Relaxed structures: TiTaGe2Si2

In TiTaGe2Si2, a fraction x of the Ta atoms was replaced by Zr. Every composition used one cell of 12 atoms with 2 of these sites, and the atoms and the lattice relaxed.

TiTaGe2Si2 (F222), relaxed in optB88-vdW (CP2K):
{"group": "F222", "cell": {"a": 4.995, "b": 8.657, "c": 8.749}, "sites": [["Ge", "8f", 0, 0.1631, 0], ["Si", "8i", 0.25, 0.0939, 0.25], ["Ta", "4b", 0, 0, 0.5], ["Ti", "4d", 0.25, 0.25, 0.75]]}

Ti2ZrTaGe4Si4 (C222), relaxed in PBEsol (VASP):
{"group": "C222", "cell": {"a": 8.486, "b": 8.744, "c": 4.958}, "sites": [["Ge", "4e", 0.1669, 0, 0], ["Ge", "4f", 0.1616, 0.5, 0.5], ["Si", "8l", 0.0906, 0.2536, 0.2471], ["Ta", "2b", 0, 0.5, 0], ["Ti", "4k", 0.25, 0.25, 0.7511], ["Zr", "2d", 0, 0, 0.5]]}

Ti2ZrTaGe4Si4 (C222), relaxed in optB88-vdW (CP2K):
{"group": "C222", "cell": {"a": 8.717, "b": 8.839, "c": 5.074}, "sites": [["Ge", "4e", 0.1678, 0, 0], ["Ge", "4f", 0.1627, 0.5, 0.5], ["Si", "8l", 0.0892, 0.2541, 0.2468], ["Ta", "2b", 0, 0.5, 0], ["Ti", "4k", 0.25, 0.25, 0.7509], ["Zr", "2d", 0, 0, 0.5]]}

TiZrGe2Si2 (F222), relaxed in r2SCAN (VASP):
{"group": "F222", "cell": {"a": 5.049, "b": 8.673, "c": 8.873}, "sites": [["Ge", "8f", 0, 0.1615, 0], ["Si", "8i", 0.25, 0.0933, 0.25], ["Ti", "4d", 0.25, 0.25, 0.75], ["Zr", "4b", 0, 0, 0.5]]}

TiZrGe2Si2 (F222), relaxed in optB88-vdW (CP2K):
{"group": "F222", "cell": {"a": 5.137, "b": 8.808, "c": 8.946}, "sites": [["Ge", "8f", 0, 0.1647, 0], ["Si", "8i", 0.25, 0.088, 0.25], ["Ti", "4d", 0.25, 0.25, 0.75], ["Zr", "4b", 0, 0, 0.5]]}
